Relaxed structures: HfSeS

In HfSeS, one Hf atom in 12 (next to 6 Se) was replaced by Zr, Sn or Bi. All runs used one cell of 36 atoms, in which the atoms and the lattice relaxed.

Zr substituting for Hf (next to 6 Se) in HfSeS (P-3m1), 1 in 12, relaxed in PBE+D3(BJ) (VASP):
{"group": "P31m", "cell": {"a": 6.333, "c": 23.672}, "sites": [["Hf", "1a", 0, 0, 0.2542], ["Hf", "1a", 0, 0, 0.4958], ["Hf", "1a", 0, 0, 0.7459], ["Hf", "2b", "1/3", "2/3", 0.0041], ["Hf", "2b", "1/3", "2/3", 0.2542], ["Hf", "2b", "1/3", "2/3", 0.4958], ["Hf", "2b", "1/3", "2/3", 0.746], ["S", "3c", 0, 0.3333, 0.3145], ["S", "3c", 0, 0.3333, 0.5561], ["S", "3c", 0, "2/3", 0.4355], ["S", "3c", 0, 0.6667, 0.1938], ["Se", "3c", 0, 0.3333, 0.814], ["Se", "3c", 0, 0.3357, 0.0724], ["Se", "3c", 0, 0.6642, 0.9357], ["Se", "3c", 0, 0.6666, 0.678], ["Zr", "1a", 0, 0, 0.004]]}

Sn substituting for Hf (next to 6 Se) in HfSeS (P-3m1), 1 in 12, relaxed in PBE+D3(BJ) (VASP):
{"group": "P31m", "cell": {"a": 6.349, "c": 23.76}, "sites": [["Hf", "1a", 0, 0, 0.2552], ["Hf", "1a", 0, 0, 0.4958], ["Hf", "1a", 0, 0, 0.7449], ["Hf", "2b", "1/3", "2/3", 0.0041], ["Hf", "2b", "1/3", "2/3", 0.2554], ["Hf", "2b", "1/3", "2/3", 0.4958], ["Hf", "2b", "1/3", "2/3", 0.7448], ["S", "3c", 0, 0.3331, 0.3152], ["S", "3c", 0, 0.3333, 0.5557], ["S", "3c", 0, 0.6663, 0.1954], ["S", "3c", 0, 0.6667, 0.4359], ["Se", "3c", 0, 0.3337, 0.8124], ["Se", "3c", 0, 0.3409, 0.0729], ["Se", "3c", 0, 0.6587, 0.9352], ["Se", "3c", 0, 0.6669, 0.6773], ["Sn", "1a", 0, 0, 0.004]]}

Bi substituting for Hf (next to 6 Se) in HfSeS (P-3m1), 1 in 12, relaxed in PBE+D3(BJ) (VASP):
{"group": "P31m", "cell": {"a": 6.373, "c": 23.773}, "sites": [["Bi", "1a", 0, 0, 0.0043], ["Hf", "1a", 0, 0, 0.2558], ["Hf", "1a", 0, 0, 0.4957], ["Hf", "1a", 0, 0, 0.7442], ["Hf", "2b", "1/3", "2/3", 0.0039], ["Hf", "2b", "1/3", "2/3", 0.2558], ["Hf", "2b", "1/3", "2/3", 0.4957], ["Hf", "2b", "1/3", "2/3", 0.7446], ["S", "3c", 0, 0.3333, 0.5554], ["S", "3c", 0, 0.3333, 0.3154], ["S", "3c", 0, 0.6667, 0.4362], ["S", "3c", 0, 0.6668, 0.1962], ["Se", "3c", 0, 0.3328, 0.8118], ["Se", "3c", 0, 0.3628, 0.0748], ["Se", "3c", 0, 0.6381, 0.9331], ["Se", "3c", 0, 0.6663, 0.6771]]}
